Crystal record: MgCdZn (Imma)

MgCdZn was built from MgAgZn (Imma) by replacing Ag by Cd.

How was it computed?
The geometry is from r2SCAN (our DFT code, 500 eV cutoff) under symmetry constraints. Values from the hybrid HSE06 (our DFT code) follow a separate relaxation.

Computing times, on virtual CPUs of a shared AMD EPYC server
Method | k-points | One run
r2SCAN (our DFT code) | 10×10×10 | 90 s on 1 CPU
mBEEF (VASP) | 10×10×10 | not given
HSE06 (our DFT code) | 8×8×8 | 60 s on 8 CPUs
One run is the wall time to compute the 6-atom cell from scratch, at fixed geometry with those k-points, plus any analysis of its bands, orbitals and charges, which differs between methods.

A machine-learned potential finds that this structure, once disturbed, distorts and gains at least 42 meV per atom. The plasma energy is the unscreened one, from the bands' slopes on the Fermi surface, which was sampled on a fine grid of its own, and not on the k-mesh. It is not the plasmon's energy, which is shifted by transitions between bands. Among metals that have been measured, Drude fits to optical data mostly come within 10% of such values for simple and noble metals. They are up to about 40% lower for transition metals and their compounds, and lower still for strongly correlated ones. The mean over directions is a root mean square. The product ρλ of resistivity and mean free path follows from the Fermi surface alone, which was sampled on a fine grid of its own, and not on the k-mesh. It assumes one mean free path λ for all electrons, and gives neither ρ nor λ by itself. The smaller it is, the less resistivity a thin film's or wire's surfaces add. As a guide to real films it is rough: among metals that have been measured, fits to resistivity against thickness match it for some, and are larger for most, at times tenfold. The mean over directions is a harmonic one. HSE06 tends to make a metal's bands too wide and its moments too large, so a GGA is often nearer to measurement.

Where are the atoms?
Orthorhombic, Imma (No. 74), with a = 5.303 Å, b = 5.673 Å, c = 7.605 Å
Mg 4e (0, 1/4, 0.380)
Zn 4d (1/4, 1/4, 3/4)
Cd 4a (0, 0, 0)

What is known of its stability?
At 0 K, PBEsol in our DFT code finds a vibration that is very soft or unstable.

What does the calculation predict?
Property | Method and value
Formation energy (eV/atom) | r2SCAN gives −0.040, HSE06 gives −0.041
Volume per atom (Å³) | r2SCAN gives 19.06, HSE06 gives 19.65
Drude plasma energy (mean over directions), in eV | r2SCAN gives 6.41
Resistivity times mean free path, ρλ (mean over directions), in 10⁻¹⁶ Ω m² | r2SCAN gives 14.4

It has no band gap in r2SCAN. It has none in HSE06 either.